Computed properties of La3Au3Al5Ga (Cm)

La3Au3Al5Ga was modelled from LaAuGa2 (R-3m) by replacing 83.3% of the Ga by Al in an ordered pattern.

How was it computed?
VASP relaxed the cell in r2SCAN, with PBE PAW potentials (Al, Ga_d, La, Au), a 450 eV cutoff, Gaussian smearing of 0.1 eV. A copy was also relaxed with PBEsol (Quantum ESPRESSO) and the machine-learned potential PET-OMat-S.

Computing times, on virtual CPUs of a shared Intel Xeon server
Method | k-points | One run
r2SCAN (VASP) | 6×6×6 | not given
PBEsol (Quantum ESPRESSO) | 6×6×6 | 8.4 min on 16 CPUs
PET-OMat-S | n/a | under 1 s on 1 CPU
One run is the wall time to compute the 12-atom cell from scratch, at fixed geometry with those k-points, plus any analysis of its bands, orbitals and charges, which differs between methods.

The density of states is a broadened average over interpolated bands, and can be 20% or more from the value at the Fermi level itself.

What does the calculation predict?
Method | Formation energy (eV/atom) | Volume per atom (Å³) | Bulk modulus (GPa) | Density of states within 0.4 eV of E_F (states/eV per atom)
r2SCAN | −0.683 | 22.59 | n/a | 0.49
PBEsol | −0.614 | 21.86 | n/a | 0.52
PET-OMat-S | −0.628 | 22.62 | 69 | n/a

It has no band gap in r2SCAN. r2SCAN in the program GPAW has no result, as it didn't converge within the allowed steps.

What is known of its stability?
At 0 K, PET-OMat-S finds no imaginary vibration in a supercell of 24 atoms.

Where are the atoms?
The crystal is monoclinic (Cm). Its primitive cell in extended XYZ format, in Å:
12
Lattice="0 2.5014 -5.5567 0 5.0037 5.5571 6.4994 -3.7526 -0.0002" pbc="T T T"
Al 0.012 2.507 -2.086
Al 4.321 2.507 -2.086
Al 2.166 3.74 3.466
Al 0 5.001 2.092
Al 4.333 -0.003 -3.465
Ga 2.166 1.255 1.96
La 0.021 0.01 0.016
La 4.312 0.01 0.016
La 2.166 3.736 -0.01
Au 2.166 1.231 -2.76
Au 6.482 1.26 -2.739
Au 4.35 2.511 2.818